CdMgPt2Al (I-4m2)

CdMgPt2Al was derived from CaMgPt2Al (I-4m2) by replacing Ca by Cd.

Method
r2SCAN: meta-GGA DFT (our DFT code), gave the structure
HSE06: hybrid DFT (our DFT code), relaxed for itself
PBEsol: plane-wave DFT (our DFT code), relaxed for itself
SevenNet-0: machine-learned potential, relaxed for itself

Computing times, on virtual CPUs of a shared AMD EPYC server
Method | k-points | One run
r2SCAN (our DFT code) | 9×9×9 | 40 s on 1 CPU
r2SCAN (VASP) | 9×9×9 | not given
PBEsol (our DFT code) | 9×9×9 | 27 s on 1 CPU
r2SCAN+SOC (our DFT code) | 9×9×9 | 87 s on 1 CPU
HSE06 (our DFT code) | 7×7×7 | 44 s on 4 CPUs
SevenNet-0 | n/a | under 1 s on 1 CPU
One run is the wall time to compute the 5-atom cell from scratch, at fixed geometry with those k-points, plus any analysis of its bands, orbitals and charges, which differs between methods.

HSE06 tends to make a metal's bands too wide and its moments too large, so a GGA is often nearer to measurement. The density of states is a broadened average over interpolated bands, and can be 20% or more from the value at the Fermi level itself.

Properties
Property | r2SCAN | HSE06 | PBEsol | SevenNet-0
Formation energy (eV/atom) | −0.635 | −0.681 | −0.519 | −0.514
Volume per atom (Å³) | 18.04 | 18.05 | 17.74 | 19.16
Bulk modulus (GPa) | n/a | 108 | 112 | n/a
Density of states at E_F (states/eV per atom) | 0.21 | 0.18 | 0.23 | n/a
Highest phonon at Γ (cm⁻¹) | 397 | 394 | 399 | 340

It has no band gap in r2SCAN. It has none in HSE06 either.

Stability
At 0 K, r2SCAN finds no imaginary vibration at the zone centre, though SevenNet-0 finds it unstable against strain.

Structure
The crystal is tetragonal (I-4m2). Its primitive cell in POSCAR format:
CdMgPt2Al
1.0
0 -3.9125 0
-3.9125 0 0
1.9562 -1.9562 -5.8938
Mg Al Cd Pt
1 1 1 2
Direct
0.25 0.25 0.5
0.75 0.75 0.5
0 0 0
0.3886 0.6114 0.2228
0.6114 0.3886 0.7772